YbGePI (R3m)

YbGePI was derived from YbGeAsCl (R3m; itself made from YbTe by substitution) by replacing As by P, then replacing Cl by I.

How was it computed?
Structure relaxed by rev-vdW-DF2 in the program VASP. Also run on that structure: r2SCAN+rVV10 (VASP).

Computing times, on virtual CPUs of a shared server
Method | k-points | One run
rev-vdW-DF2 (VASP) | 9×9×9 | 2.9 min on 1 CPU
r2SCAN+rVV10 (VASP) | 9×9×9 | 9.2 min on 1 CPU
One run is the wall time to compute the 4-atom cell from scratch, at fixed geometry with those k-points, plus any analysis of its bands, orbitals and charges, which differs between methods.

Spin-orbit coupling is left out of the properties listed below, though the crystal holds I. The formation energy's elemental references include the I2 molecule and orthorhombic P. rev-vdW-DF2: The 4f electrons are frozen in the core as in Yb2+, so there are no 4f levels or moments. r2SCAN+rVV10: The 4f electrons are frozen in the core as in Yb2+, so there are no 4f levels or moments. rev-vdW-DF2 (VASP): With the Yb_2 pseudopotential, volumes can be far from those in all-electron runs with the same functional: YbO's is 5% smaller and YbF2's over 10% smaller, while YbS's is 4% larger.

What does the calculation predict?
Band gap (eV): rev-vdW-DF2 gives 0.89, r2SCAN+rVV10 gives 0.96
Formation energy (eV/atom): rev-vdW-DF2 gives −0.986
Volume per atom (Å³): rev-vdW-DF2 gives 26.61
Harmonic-mean electron mass (m_e): r2SCAN+rVV10 gives 0.446
Harmonic-mean hole mass (m_e): r2SCAN+rVV10 gives 0.53

In rev-vdW-DF2 the gap is indirect.

Where are the atoms?
The crystal is trigonal (R3m). Its primitive cell in fractional coordinates:
a, b, c = 3.984, 3.984, 8.077 Å; α, β, γ = 104.28°, 90°, 60°
I 0.51 0.98 0.47
Ge 0.7225 0.555 0.8325
P 0.0033 0.9933 0.99
Yb 0.2641 0.4717 0.2076

Yb has 3 I at 3.07 and 3 P at 2.85 Å; Ge has 3 P at 2.60 Å.